Relaxed structures: BaAgBi

In BaAgBi, one Ba atom in 8 was replaced by Ca, Cs or La. All runs used one cell of 24 atoms, in which the atoms and the lattice relaxed.

BaAgBi (P63/mmc), relaxed in GAM (VASP):
{"group": "P6_3/mmc", "cell": {"a": 5.223, "c": 9.361}, "sites": [["Ag", "2d", "1/3", "2/3", 0.75], ["Ba", "2a", 0, 0, 0], ["Bi", "2c", "1/3", "2/3", 0.25]]}

BaAgBi (P63/mmc), relaxed in WC (SIESTA):
{"group": "P6_3/mmc", "cell": {"a": 4.954, "c": 9.064}, "sites": [["Ag", "2d", "1/3", "2/3", 0.75], ["Ba", "2a", 0, 0, 0], ["Bi", "2c", "1/3", "2/3", 0.25]]}

Ca substituting for Ba in BaAgBi (P63/mmc), 1 in 8, relaxed in r2SCAN (VASP):
{"group": "P-3m1", "cell": {"a": 9.929, "c": 9.202}, "sites": [["Ag", "2d", "1/3", "2/3", 0.2556], ["Ag", "6i", 0.166, 0.332, 0.741], ["Ba", "1a", 0, 0, 0], ["Ba", "3e", 0, 0.5, 0], ["Ba", "3f", 0, 0.5, 0.5], ["Bi", "2d", "1/3", "2/3", 0.7541], ["Bi", "6i", 0.1648, 0.3296, 0.2563], ["Ca", "1b", 0, 0, 0.5]]}

Ca substituting for Ba in BaAgBi (P63/mmc), 1 in 8, relaxed in PBEsol (VASP):
{"group": "P-3m1", "cell": {"a": 9.819, "c": 8.973}, "sites": [["Ag", "2d", "1/3", "2/3", 0.2456], ["Ag", "6i", 0.166, 0.3319, 0.7604], ["Ba", "1b", 0, 0, 0.5], ["Ba", "3e", 0, 0.5, 0], ["Ba", "3f", 0, 0.5, 0.5], ["Bi", "2d", "1/3", "2/3", 0.7449], ["Bi", "6i", 0.1648, 0.3297, 0.2436], ["Ca", "1a", 0, 0, 0]]}

Ca substituting for Ba in BaAgBi (P63/mmc), 1 in 8, relaxed in GAM (VASP):
{"group": "P-3m1", "cell": {"a": 10.436, "c": 9.143}, "sites": [["Ag", "2d", "1/3", "2/3", 0.2564], ["Ag", "6i", 0.1656, 0.3313, 0.7342], ["Ba", "1a", 0, 0, 0], ["Ba", "3e", 0, 0.5, 0], ["Ba", "3f", 0, 0.5, 0.5], ["Bi", "2d", "1/3", "2/3", 0.7574], ["Bi", "6i", 0.1647, 0.3294, 0.2569], ["Ca", "1b", 0, 0, 0.5]]}

Ca substituting for Ba in BaAgBi (P63/mmc), 1 in 8, relaxed in WC (SIESTA):
{"group": "P-3m1", "cell": {"a": 9.886, "c": 8.917}, "sites": [["Ag", "2d", "1/3", "2/3", 0.2465], ["Ag", "6i", 0.166, 0.332, 0.7615], ["Ba", "1b", 0, 0, 0.5], ["Ba", "3e", 0, 0.5, 0], ["Ba", "3f", 0, 0.5, 0.5], ["Bi", "2d", "1/3", "2/3", 0.744], ["Bi", "6i", 0.1649, 0.3298, 0.2432], ["Ca", "1a", 0, 0, 0]]}

Cs substituting for Ba in BaAgBi (P63/mmc), 1 in 8, relaxed in r2SCAN (VASP):
{"group": "P-3m1", "cell": {"a": 9.918, "c": 9.625}, "sites": [["Ag", "2d", "1/3", "2/3", 0.259], ["Ag", "6i", 0.1666, 0.3332, 0.7443], ["Ba", "1b", 0, 0, 0.5], ["Ba", "3e", 0, 0.5, 0], ["Ba", "3f", 0, 0.5, 0.5], ["Bi", "2d", "1/3", "2/3", 0.7568], ["Bi", "6i", 0.1685, 0.337, 0.259], ["Cs", "1a", 0, 0, 0]]}

Cs substituting for Ba in BaAgBi (P63/mmc), 1 in 8, relaxed in PBEsol (VASP):
{"group": "P-3m1", "cell": {"a": 9.795, "c": 9.427}, "sites": [["Ag", "2d", "1/3", "2/3", 0.2424], ["Ag", "6i", 0.1668, 0.3336, 0.757], ["Ba", "1a", 0, 0, 0], ["Ba", "3e", 0, 0.5, 0], ["Ba", "3f", 0, 0.5, 0.5], ["Bi", "2d", "1/3", "2/3", 0.7421], ["Bi", "6i", 0.1683, 0.3366, 0.2402], ["Cs", "1b", 0, 0, 0.5]]}

Cs substituting for Ba in BaAgBi (P63/mmc), 1 in 8, relaxed in GAM (VASP):
{"group": "P-3m1", "cell": {"a": 10.414, "c": 9.701}, "sites": [["Ag", "2d", "1/3", "2/3", 0.2618], ["Ag", "6i", 0.1667, 0.3334, 0.7382], ["Ba", "1b", 0, 0, 0.5], ["Ba", "3e", 0, 0.5, 0], ["Ba", "3f", 0, 0.5, 0.5], ["Bi", "2d", "1/3", "2/3", 0.7608], ["Bi", "6i", 0.1691, 0.3383, 0.2616], ["Cs", "1a", 0, 0, 0]]}

Cs substituting for Ba in BaAgBi (P63/mmc), 1 in 8, relaxed in WC (SIESTA):
{"group": "P-3m1", "cell": {"a": 9.877, "c": 9.309}, "sites": [["Ag", "2d", "1/3", "2/3", 0.2429], ["Ag", "6i", 0.1667, 0.3334, 0.7572], ["Ba", "1a", 0, 0, 0], ["Ba", "3e", 0, 0.5, 0], ["Ba", "3f", 0, 0.5, 0.5], ["Bi", "2d", "1/3", "2/3", 0.7413], ["Bi", "6i", 0.1682, 0.3365, 0.2402], ["Cs", "1b", 0, 0, 0.5]]}

La substituting for Ba in BaAgBi (P63/mmc), 1 in 8, relaxed in r2SCAN (VASP):
{"group": "P-3m1", "cell": {"a": 9.984, "c": 9.088}, "sites": [["Ag", "2d", "1/3", "2/3", 0.7594], ["Ag", "6i", 0.1666, 0.3332, 0.2397], ["Ba", "1b", 0, 0, 0.5], ["Ba", "3e", 0, 0.5, 0], ["Ba", "3f", 0, 0.5, 0.5], ["Bi", "2d", "1/3", "2/3", 0.2569], ["Bi", "6i", 0.1638, 0.3276, 0.7598], ["La", "1a", 0, 0, 0]]}

La substituting for Ba in BaAgBi (P63/mmc), 1 in 8, relaxed in PBEsol (VASP):
{"group": "P-3m1", "cell": {"a": 9.872, "c": 8.834}, "sites": [["Ag", "2d", "1/3", "2/3", 0.2429], ["Ag", "6i", 0.1666, 0.3331, 0.7621], ["Ba", "1b", 0, 0, 0.5], ["Ba", "3e", 0, 0.5, 0], ["Ba", "3f", 0, 0.5, 0.5], ["Bi", "2d", "1/3", "2/3", 0.7417], ["Bi", "6i", 0.1641, 0.3281, 0.2387], ["La", "1a", 0, 0, 0]]}

La substituting for Ba in BaAgBi (P63/mmc), 1 in 8, relaxed in GAM (VASP):
{"group": "P-3m1", "cell": {"a": 10.512, "c": 8.946}, "sites": [["Ag", "2d", "1/3", "2/3", 0.2429], ["Ag", "6i", 0.1666, 0.3332, 0.765], ["Ba", "1b", 0, 0, 0.5], ["Ba", "3e", 0, 0.5, 0], ["Ba", "3f", 0, 0.5, 0.5], ["Bi", "2d", "1/3", "2/3", 0.744], ["Bi", "6i", 0.1636, 0.3272, 0.2365], ["La", "1a", 0, 0, 0]]}

La substituting for Ba in BaAgBi (P63/mmc), 1 in 8, relaxed in WC (SIESTA):
{"group": "P-3m1", "cell": {"a": 9.941, "c": 8.787}, "sites": [["Ag", "2d", "1/3", "2/3", 0.757], ["Ag", "6i", 0.1665, 0.3329, 0.2375], ["Ba", "1b", 0, 0, 0.5], ["Ba", "3e", 0, 0.5, 0], ["Ba", "3f", 0, 0.5, 0.5], ["Bi", "2d", "1/3", "2/3", 0.2582], ["Bi", "6i", 0.1643, 0.3286, 0.7604], ["La", "1a", 0, 0, 0]]}
